Relaxed structures: MgH4ZnO4

Sheets with different numbers of (100) layers were taken from layered MgH4ZnO4, stacked as in the bulk. Indices refer to the conventional cell of the ordered crystal (P2/m). On the hexagonal axes of the simpler crystal in which Mg and Zn aren't told apart, (100) is of the type {0001}. Each sheet stands free in vacuum, and its atoms and in-plane lattice relaxed.

MgH4ZnO4 (P2/m), relaxed in LDA (SIESTA):
{"group": "P2/m", "cell": {"a": 4.349, "b": 3.122, "c": 5.396, "beta": 90.11}, "sites": [["H", "2m", 0.4672, 0, 0.662], ["H", "2n", 0.4646, 0.5, 0.1717], ["Mg", "1a", 0, 0, 0], ["O", "2m", 0.2393, 0, 0.6696], ["O", "2n", 0.2368, 0.5, 0.1639], ["Zn", "1f", 0, 0.5, 0.5]]}

A sheet of MgH4ZnO4 (P2/m), 1 layer, relaxed in PBE+D3(BJ) (VASP):
10
Lattice="5.503 0 0 0 3.1801 0 0 0 17.0448" pbc="T T F"
H 3.612 0 6.511
H 0.954 1.59 6.519
O 3.696 0 7.474
O 0.886 1.59 7.483
Mg 0 0 8.522
Zn 2.751 1.59 8.522
O 1.807 0 9.57
O 4.617 1.59 9.562
H 1.891 0 10.534
H 4.549 1.59 10.526

A sheet of MgH4ZnO4 (P2/m), 1 layer, relaxed in LDA (SIESTA):
10
Lattice="5.3864 0 0 0 3.1143 0 0 0 17.0448" pbc="T T F"
H 3.509 0 6.524
H 0.95 1.557 6.526
O 3.604 0 7.497
O 0.88 1.557 7.5
Mg 0 0 8.522
Zn 2.693 1.557 8.522
O 1.783 0 9.547
O 4.507 1.557 9.544
H 1.877 0 10.521
H 4.436 1.557 10.519

A sheet of MgH4ZnO4 (P2/m), 2 layers, relaxed in PBE+D3(BJ) (VASP):
20
Lattice="5.5046 0 0 0 3.1811 0 0 0 21.616" pbc="T T F"
H 3.594 0 6.502
H 0.977 1.591 6.499
O 3.692 0 7.465
O 0.893 1.591 7.462
Mg 0.002 0 8.492
Zn 2.754 1.591 8.52
O 4.626 1.591 9.542
O 1.801 0 9.564
H 1.846 0 10.536
H 4.586 1.591 10.514
H 3.664 0 11.08
H 0.925 1.591 11.102
O 3.709 0 12.052
O 0.884 1.591 12.074
Mg 0.004 0 13.124
Zn 2.756 1.591 13.096
O 1.818 0 14.151
O 4.617 1.591 14.154
H 1.917 0 15.114
H 4.533 1.591 15.117

A sheet of MgH4ZnO4 (P2/m), 2 layers, relaxed in LDA (SIESTA):
20
Lattice="5.3913 0 0 0 3.1181 0 0 0 21.616" pbc="T T F"
H 3.479 0 6.647
H 0.983 1.559 6.632
O 3.596 0 7.618
O 0.89 1.559 7.604
Mg 0.001 0 8.612
Zn 2.695 1.559 8.654
O 1.775 0 9.683
O 4.519 1.559 9.657
H 4.486 1.559 10.648
H 1.812 0 10.675
H 3.585 0 10.942
H 0.911 1.559 10.968
O 3.622 0 11.933
O 0.878 1.559 11.959
Mg 0.004 0 13.004
Zn 2.702 1.559 12.962
O 1.801 0 13.998
O 4.507 1.559 14.012
H 1.917 0 14.969
H 4.414 1.559 14.984
